Relaxed structures: Cu4SSeTe2

Biaxial strain was applied to Cu4SSeTe2 in the (10-10) plane. Positive strain is tensile. Indices refer to the conventional cell of the ordered crystal (P3m1). The atoms and the rest of the lattice relaxed, so that the only stress is the imposed one.

Cu4SSeTe2 (P3m1), relaxed in HSE06:
{"group": "P3m1", "cell": {"a": 3.749, "c": 14.14}, "sites": [["Cu", "1a", 0, 0, 0.7683], ["Cu", "1b", "1/3", "2/3", 0.5319], ["Cu", "1b", "1/3", "2/3", 0.973], ["Cu", "1c", "2/3", "1/3", 0.2572], ["S", "1a", 0, 0, 0.9272], ["Se", "1b", "1/3", "2/3", 0.6959], ["Te", "1b", "1/3", "2/3", 0.1612], ["Te", "1c", "2/3", "1/3", 0.4354]]}

Cu4SSeTe2 (P3m1), +1% biaxial strain in the (10-10) plane, relaxed in r2SCAN:
{"group": "Cm", "cell": {"a": 6.557, "b": 3.881, "c": 13.576, "beta": 90.02}, "sites": [["Cu", "2a", 0.0037, 0, 0.2348], ["Cu", "2a", 0.1649, 0.5, 0.4719], ["Cu", "2a", 0.1687, 0.5, 0.0273], ["Cu", "2a", 0.3293, 0, 0.7476], ["S", "2a", 0.006, 0, 0.0687], ["Se", "2a", 0.1666, 0.5, 0.3014], ["Te", "2a", 0.1668, 0.5, 0.8352], ["Te", "2a", 0.3275, 0, 0.5631]]}

Cu4SSeTe2 (P3m1), +1% biaxial strain in the (10-10) plane, relaxed in PBEsol:
{"group": "Cm", "cell": {"a": 6.46, "b": 3.829, "c": 13.542, "beta": 90.01}, "sites": [["Cu", "2a", 0.0041, 0, 0.7664], ["Cu", "2a", 0.1653, 0.5, 0.5291], ["Cu", "2a", 0.1686, 0.5, 0.9727], ["Cu", "2a", 0.3287, 0, 0.2528], ["S", "2a", 0.0062, 0, 0.9314], ["Se", "2a", 0.1665, 0.5, 0.6988], ["Te", "2a", 0.1665, 0.5, 0.1627], ["Te", "2a", 0.3273, 0, 0.4361]]}

Cu4SSeTe2 (P3m1), +1% biaxial strain in the (10-10) plane, relaxed in HSE06:
{"group": "Cm", "cell": {"a": 6.32, "b": 3.784, "c": 14.284, "beta": 90.09}, "sites": [["Cu", "2a", 0.0043, 0, 0.2313], ["Cu", "2a", 0.1634, 0.5, 0.4674], ["Cu", "2a", 0.1703, 0.5, 0.0267], ["Cu", "2a", 0.3279, 0, 0.7417], ["S", "2a", 0.0098, 0, 0.074], ["Se", "2a", 0.166, 0.5, 0.3048], ["Te", "2a", 0.167, 0.5, 0.8391], ["Te", "2a", 0.3245, 0, 0.5651]]}

Cu4SSeTe2 (P3m1), +2% biaxial strain in the (10-10) plane, relaxed in r2SCAN:
{"group": "Cm", "cell": {"a": 6.458, "b": 3.92, "c": 13.711, "beta": 90.05}, "sites": [["Cu", "2a", 0.007, 0, 0.2346], ["Cu", "2a", 0.1632, 0.5, 0.4714], ["Cu", "2a", 0.1711, 0.5, 0.0271], ["Cu", "2a", 0.325, 0, 0.7467], ["S", "2a", 0.0123, 0, 0.0697], ["Se", "2a", 0.1662, 0.5, 0.3019], ["Te", "2a", 0.1668, 0.5, 0.8354], ["Te", "2a", 0.3217, 0, 0.5631]]}

Cu4SSeTe2 (P3m1), +2% biaxial strain in the (10-10) plane, relaxed in PBEsol:
{"group": "Cm", "cell": {"a": 6.347, "b": 3.867, "c": 13.676, "beta": 90.04}, "sites": [["Cu", "2a", 0.0078, 0, 0.2332], ["Cu", "2a", 0.1636, 0.5, 0.4704], ["Cu", "2a", 0.1712, 0.5, 0.027], ["Cu", "2a", 0.3238, 0, 0.7463], ["S", "2a", 0.0134, 0, 0.0697], ["Se", "2a", 0.166, 0.5, 0.3018], ["Te", "2a", 0.1666, 0.5, 0.8377], ["Te", "2a", 0.3209, 0, 0.564]]}

Cu4SSeTe2 (P3m1), +2% biaxial strain in the (10-10) plane, relaxed in HSE06:
{"group": "Cm", "cell": {"a": 6.164, "b": 3.821, "c": 14.426, "beta": 90.14}, "sites": [["Cu", "2a", 0.0075, 0, 0.2308], ["Cu", "2a", 0.1609, 0.5, 0.4664], ["Cu", "2a", 0.1748, 0.5, 0.0275], ["Cu", "2a", 0.322, 0, 0.7402], ["S", "2a", 0.0204, 0, 0.075], ["Se", "2a", 0.1644, 0.5, 0.3055], ["Te", "2a", 0.1675, 0.5, 0.8392], ["Te", "2a", 0.3159, 0, 0.5654]]}

Cu4SSeTe2 (P3m1), +3% biaxial strain in the (10-10) plane, relaxed in r2SCAN:
{"group": "Cm", "cell": {"a": 6.359, "b": 3.958, "c": 13.845, "beta": 90.1}, "sites": [["Cu", "2a", 0.1789, 0.5, 0.2541], ["Cu", "2a", 0.3259, 0, 0.9727], ["Cu", "2a", 0.3389, 0, 0.5292], ["Cu", "2a", 0.4902, 0.5, 0.7657], ["S", "2a", 0.4807, 0.5, 0.9293], ["Se", "2a", 0.3346, 0, 0.6977], ["Te", "2a", 0.1847, 0.5, 0.4371], ["Te", "2a", 0.3327, 0, 0.1643]]}

Cu4SSeTe2 (P3m1), +3% biaxial strain in the (10-10) plane, relaxed in PBEsol:
{"group": "Cm", "cell": {"a": 6.237, "b": 3.905, "c": 13.81, "beta": 90.1}, "sites": [["Cu", "2a", 0.0111, 0, 0.2328], ["Cu", "2a", 0.1613, 0.5, 0.4697], ["Cu", "2a", 0.1745, 0.5, 0.027], ["Cu", "2a", 0.3192, 0, 0.7454], ["S", "2a", 0.0212, 0, 0.0708], ["Se", "2a", 0.1651, 0.5, 0.3023], ["Te", "2a", 0.1673, 0.5, 0.838], ["Te", "2a", 0.3137, 0, 0.564]]}

Cu4SSeTe2 (P3m1), +3% biaxial strain in the (10-10) plane, relaxed in HSE06:
{"group": "Cm", "cell": {"a": 6.033, "b": 3.859, "c": 14.567, "beta": 90.08}, "sites": [["Cu", "2a", 0.0119, 0, 0.2303], ["Cu", "2a", 0.1599, 0.5, 0.4655], ["Cu", "2a", 0.1764, 0.5, 0.0282], ["Cu", "2a", 0.3171, 0, 0.7394], ["S", "2a", 0.0272, 0, 0.076], ["Se", "2a", 0.164, 0.5, 0.3057], ["Te", "2a", 0.1681, 0.5, 0.8394], ["Te", "2a", 0.3087, 0, 0.5655]]}

Cu4SSeTe2 (P3m1), +3% biaxial strain in the (10-10) plane, other dimensions held, relaxed in r2SCAN:
{"group": "Cm", "cell": {"a": 6.656, "b": 3.958, "c": 13.845, "beta": 90.0}, "sites": [["Cu", "2a", 0.0037, 0, 0.7646], ["Cu", "2a", 0.1649, 0.5, 0.5279], ["Cu", "2a", 0.1692, 0.5, 0.9718], ["Cu", "2a", 0.3289, 0, 0.2529], ["S", "2a", 0.0066, 0, 0.93], ["Se", "2a", 0.1664, 0.5, 0.698], ["Te", "2a", 0.1669, 0.5, 0.1667], ["Te", "2a", 0.3269, 0, 0.438]]}

Cu4SSeTe2 (P3m1), +3% biaxial strain in the (10-10) plane, other dimensions held, relaxed in PBEsol:
{"group": "Cm", "cell": {"a": 6.567, "b": 3.905, "c": 13.81, "beta": 90.0}, "sites": [["Cu", "2a", 0.0039, 0, 0.7658], ["Cu", "2a", 0.1652, 0.5, 0.5288], ["Cu", "2a", 0.1689, 0.5, 0.972], ["Cu", "2a", 0.3287, 0, 0.2532], ["S", "2a", 0.0066, 0, 0.9302], ["Se", "2a", 0.1663, 0.5, 0.6982], ["Te", "2a", 0.1668, 0.5, 0.1646], ["Te", "2a", 0.3269, 0, 0.4371]]}

Cu4SSeTe2 (P3m1), +3% biaxial strain in the (10-10) plane, other dimensions held, relaxed in HSE06:
{"group": "Cm", "cell": {"a": 6.489, "b": 3.859, "c": 14.567, "beta": 90.0}, "sites": [["Cu", "2a", 0.1699, 0.5, 0.7378], ["Cu", "2a", 0.3307, 0, 0.0378], ["Cu", "2a", 0.3359, 0, 0.4666], ["Cu", "2a", 0.497, 0.5, 0.2334], ["S", "2a", 0.4924, 0.5, 0.0759], ["Se", "2a", 0.334, 0, 0.3052], ["Te", "2a", 0.1736, 0.5, 0.5612], ["Te", "2a", 0.3331, 0, 0.8321]]}
